Relaxed structures: La2Ir4InAs3

In La2Ir4InAs3, one As atom in 12 (8-fold site) was replaced by Si or Ge. All runs used one cell of 40 atoms, in which the atoms and the lattice relaxed.

La2Ir4InAs3 (P-4m2), relaxed in HSE06:
{"group": "P-4m2", "cell": {"a": 4.158, "c": 11.014}, "sites": [["As", "1d", 0, 0, 0.5], ["As", "2g", 0, 0.5, 0.8719], ["In", "1c", 0.5, 0.5, 0.5], ["Ir", "1a", 0, 0, 0], ["Ir", "1b", 0.5, 0.5, 0], ["Ir", "2g", 0, 0.5, 0.6551], ["La", "2g", 0, 0.5, 0.2422]]}

Si substituting for As (8-fold site) in La2Ir4InAs3 (P-4m2), 1 in 12, relaxed in r2SCAN:
{"group": "I-4m2", "cell": {"a": 8.418, "c": 21.714}, "sites": [["As", "2b", 0, 0, 0.5], ["As", "4f", 0, 0.5, 0.5002], ["As", "8i", 0, 0.2502, 0.3149], ["As", "8i", 0, 0.251, 0.8147], ["In", "8g", 0.2473, 0.2473, 0], ["Ir", "2c", 0, 0.5, 0.25], ["Ir", "2d", 0, 0.5, 0.75], ["Ir", "4e", 0, 0, 0.2503], ["Ir", "8h", 0.2496, 0.2504, 0.25], ["Ir", "8i", 0, 0.2391, 0.9255], ["Ir", "8i", 0, 0.2468, 0.4254], ["La", "8i", 0, 0.25, 0.1275], ["La", "8i", 0, 0.2502, 0.6273], ["Si", "2a", 0, 0, 0]]}

Si substituting for As (8-fold site) in La2Ir4InAs3 (P-4m2), 1 in 12, relaxed in PBEsol:
{"group": "I-4m2", "cell": {"a": 8.332, "c": 21.712}, "sites": [["As", "2b", 0, 0, 0.5], ["As", "4f", 0, 0.5, 0.5003], ["As", "8i", 0, 0.2499, 0.3149], ["As", "8i", 0, 0.2509, 0.8148], ["In", "8g", 0.2478, 0.2478, 0], ["Ir", "2c", 0, 0.5, 0.25], ["Ir", "2d", 0, 0.5, 0.75], ["Ir", "4e", 0, 0, 0.2501], ["Ir", "8h", 0.2497, 0.2503, 0.25], ["Ir", "8i", 0, 0.2394, 0.925], ["Ir", "8i", 0, 0.2476, 0.4246], ["La", "8i", 0, 0.2504, 0.6275], ["La", "8i", 0, 0.2505, 0.1277], ["Si", "2a", 0, 0, 0]]}

Si substituting for As (8-fold site) in La2Ir4InAs3 (P-4m2), 1 in 12, relaxed in HSE06:
{"group": "I-4m2", "cell": {"a": 8.371, "c": 21.665}, "sites": [["As", "2b", 0, 0, 0.5], ["As", "4f", 0, 0.5, 0.5002], ["As", "8i", 0, 0.2507, 0.3151], ["As", "8i", 0, 0.2511, 0.8146], ["In", "8g", 0.2471, 0.2471, 0], ["Ir", "2c", 0, 0.5, 0.25], ["Ir", "2d", 0, 0.5, 0.75], ["Ir", "4e", 0, 0, 0.2504], ["Ir", "8h", 0.2495, 0.2505, 0.25], ["Ir", "8i", 0, 0.2413, 0.9253], ["Ir", "8i", 0, 0.2473, 0.4257], ["La", "8i", 0, 0.2499, 0.1277], ["La", "8i", 0, 0.2504, 0.6276], ["Si", "2a", 0, 0, 0]]}

Ge substituting for As (8-fold site) in La2Ir4InAs3 (P-4m2), 1 in 12, relaxed in r2SCAN:
{"group": "I-4m2", "cell": {"a": 8.397, "c": 21.888}, "sites": [["As", "2b", 0, 0, 0.5], ["As", "4f", 0, 0.5, 0.5001], ["As", "8i", 0, 0.2499, 0.3146], ["As", "8i", 0, 0.2504, 0.8141], ["Ge", "2a", 0, 0, 0], ["In", "8g", 0.2479, 0.2479, 0], ["Ir", "2c", 0, 0.5, 0.25], ["Ir", "2d", 0, 0.5, 0.75], ["Ir", "4e", 0, 0, 0.2501], ["Ir", "8h", 0.2495, 0.2505, 0.25], ["Ir", "8i", 0, 0.2484, 0.9235], ["Ir", "8i", 0, 0.2498, 0.4241], ["La", "8i", 0, 0.2493, 0.1278], ["La", "8i", 0, 0.2495, 0.6276]]}

Ge substituting for As (8-fold site) in La2Ir4InAs3 (P-4m2), 1 in 12, relaxed in PBEsol:
{"group": "I-4m2", "cell": {"a": 8.321, "c": 21.83}, "sites": [["As", "2b", 0, 0, 0.5], ["As", "4f", 0, 0.5, 0.5001], ["As", "8i", 0, 0.2499, 0.3147], ["As", "8i", 0, 0.2503, 0.8142], ["Ge", "2a", 0, 0, 0], ["In", "8g", 0.2482, 0.2482, 0], ["Ir", "2c", 0, 0.5, 0.25], ["Ir", "2d", 0, 0.5, 0.75], ["Ir", "4e", 0, 0, 0.2501], ["Ir", "8h", 0.2495, 0.2505, 0.25], ["Ir", "8i", 0, 0.2489, 0.9234], ["Ir", "8i", 0, 0.25, 0.424], ["La", "8i", 0, 0.2493, 0.1279], ["La", "8i", 0, 0.2496, 0.6278]]}

Ge substituting for As (8-fold site) in La2Ir4InAs3 (P-4m2), 1 in 12, relaxed in HSE06:
{"group": "I-4m2", "cell": {"a": 8.342, "c": 21.885}, "sites": [["As", "2b", 0, 0, 0.5], ["As", "4f", 0, 0.5, 0.5001], ["As", "8i", 0, 0.2499, 0.3146], ["As", "8i", 0, 0.2504, 0.8141], ["Ge", "2a", 0, 0, 0], ["In", "8g", 0.2479, 0.2479, 0], ["Ir", "2c", 0, 0.5, 0.25], ["Ir", "2d", 0, 0.5, 0.75], ["Ir", "4e", 0, 0, 0.2501], ["Ir", "8h", 0.2495, 0.2505, 0.25], ["Ir", "8i", 0, 0.2496, 0.9231], ["Ir", "8i", 0, 0.2502, 0.4239], ["La", "8i", 0, 0.2491, 0.1281], ["La", "8i", 0, 0.2494, 0.6282]]}
